Au7Ag2In2 (C2/m)

The starting structure is a calculated one from the Alexandria database (agm003318819).

r2SCAN: meta-GGA DFT (our DFT code), gave the structure
PBEsol: plane-wave DFT (our DFT code), relaxed for itself
PET-OMAD-S: machine-learned potential, relaxed for itself
HISS: hybrid DFT (our DFT code), at the r2SCAN geometry

Computing times, on virtual CPUs of a shared AMD EPYC server
Method | k-points | One run
r2SCAN (our DFT code) | 5×5×7 | 2.1 min on 1 CPU
r2SCAN (VASP) | 5×5×7 | not given
PBEsol (our DFT code) | 5×5×7 | 74 s on 1 CPU
r2SCAN+SOC (our DFT code) | 5×5×7 | 89 s on 4 CPUs
HSE06 (our DFT code) | 5×5×7 | 95 s on 12 CPUs
HISS (our DFT code) | 5×5×7 | 60 s on 12 CPUs
PET-OMAD-S | n/a | under 1 s on 1 CPU
One run is the wall time to compute the 11-atom cell from scratch, at fixed geometry with those k-points, plus any analysis of its bands, orbitals and charges, which differs between methods.

HISS tends to make a metal's bands too wide and its moments too large, so a GGA is often nearer to measurement. HISS is a doubly range-separated hybrid on PBE, with exact exchange only at middle range. The density of states is a broadened average over interpolated bands, and can be 20% or more from the value at the Fermi level itself.

The crystal is monoclinic, C2/m (No. 12), with a = 9.188 Å, b = 9.813 Å, c = 5.344 Å, β = 118.4°. Its sites are Ag 4g (0, 0.155, 0); In 4i (0.362, 0, 0.621); Au 2c (0, 0, 1/2), 4i (0.288, 0, 0.059), 8j (0.323, 0.257, 0.318).

Property | Method and value
Formation energy (eV/atom) | r2SCAN gives −0.097, PBEsol gives −0.063, PET-OMAD-S gives −0.055
Volume per atom (Å³) | r2SCAN gives 19.27, PBEsol gives 18.70, PET-OMAD-S gives 18.64
Bulk modulus (GPa) | PBEsol gives 117
Density of states within 0.4 eV of E_F (states/eV per atom) | r2SCAN gives 0.28, PBEsol gives 0.30, HISS gives 0.23
Highest phonon at Γ (cm⁻¹) | PBEsol gives 186, PET-OMAD-S gives 187

It has no band gap in r2SCAN. It has none in HSE06 or HISS either.

At 0 K, PBEsol finds no imaginary vibration at the zone centre, though PET-OMAD-S finds almost no stiffness against one strain.